Crystal record: TaNbS (P4mm)

TaNbS was derived from Ta2S (P4/nmm) by making a 1 + 1 superlattice of Ta and Nb (100) planes.

Our DFT code relaxed the cell in r2SCAN+D3(BJ), with our DFT code's soft PAW datasets, plane waves to 500 eV, Gaussian smearing of 0.1 eV. That geometry also served for GAM (VASP). A copy was also relaxed with the hybrid HSE06+D3(BJ) (our DFT code) and rVV10 (our DFT code).

Computing times, on virtual CPUs of a shared AMD EPYC server
Method | k-points | One run
r2SCAN+D3(BJ) (our DFT code) | 12×12×4 | 63 s on 1 CPU
r2SCAN+D3(BJ) (VASP) | 12×12×4 | not given
rVV10 (our DFT code) | 12×12×4 | 41 s on 1 CPU
GAM (VASP) | 12×12×4 | not given
r2SCAN (GPAW) | 12×12×4 | not given
HSE06+D3(BJ) (our DFT code) | 11×11×4 | 79 s on 6 CPUs
PBEsol+DMFT (w2dynamics) | 12×12×4 | not given
One run is the wall time to compute the 6-atom cell from scratch, at fixed geometry with those k-points, plus any analysis of its bands, orbitals and charges, which differs between methods. DMFT's k-points and times are for primitive cells, which can have fewer atoms, and one run covers its bands and all the iterations of its loop.

The formation energy's elemental references include the S8 molecule. HSE06+D3(BJ) (our DFT code): In tests on layered crystals, this functional made a layer's own lattice about 1% too small, and put the layers about 3% too close. HSE06+D3(BJ) tends to make a metal's bands too wide and its moments too large, so a GGA is often nearer to measurement. GAM is a nonseparable gradient functional of the Minnesota family, made for molecules, including those with transition metals. The density of states is a broadened average over interpolated bands, and can be 20% or more from the value at the Fermi level itself.

data_TaNbS
_symmetry_space_group_name_H-M 'P4mm'
_symmetry_Int_Tables_number 99
_cell_length_a 3.316
_cell_length_b 3.316
_cell_length_c 9.179
_cell_angle_alpha 90
_cell_angle_beta 90
_cell_angle_gamma 90
loop_
_atom_site_label
_atom_site_fract_x
_atom_site_fract_y
_atom_site_fract_z
S1 0 0 0.3754
S2 0.5 0.5 0.6265
Nb1 0 0 0.0854
Ta1 0.5 0.5 0.9166
Nb2 0 0 0.7257
Ta2 0.5 0.5 0.2704

Formation energy (eV/atom): r2SCAN+D3(BJ) gives −0.787, HSE06+D3(BJ) gives −0.861, rVV10 gives −0.660
Volume per atom (Å³): r2SCAN+D3(BJ) gives 16.82, HSE06+D3(BJ) gives 15.77, rVV10 gives 17.90
Bulk modulus (GPa): rVV10 gives 85
Density of states within 0.4 eV of E_F (states/eV per atom): r2SCAN+D3(BJ) gives 0.50, HSE06+D3(BJ) gives 0.39, rVV10 gives 0.59, GAM gives 0.54
Shear modulus (GPa): rVV10 gives 55
Debye temperature from elasticity (K): rVV10 gives 304

It has no band gap in r2SCAN+D3(BJ), and the states at the Fermi level are mainly Nb d and Ta d. It has none in HSE06+D3(BJ) either. Dynamical mean-field theory (PBEsol+DMFT in w2dynamics; U = 3 eV and J = 0.48 eV on Nb d; a static U of 3 eV on S p) describes the paramagnet at 600 K. Such results depend on U and J, and some true Mott insulators stay metals. The paramagnet is a Fermi liquid. It has a mass enhancement of 1.1 and no large unscreened d moment.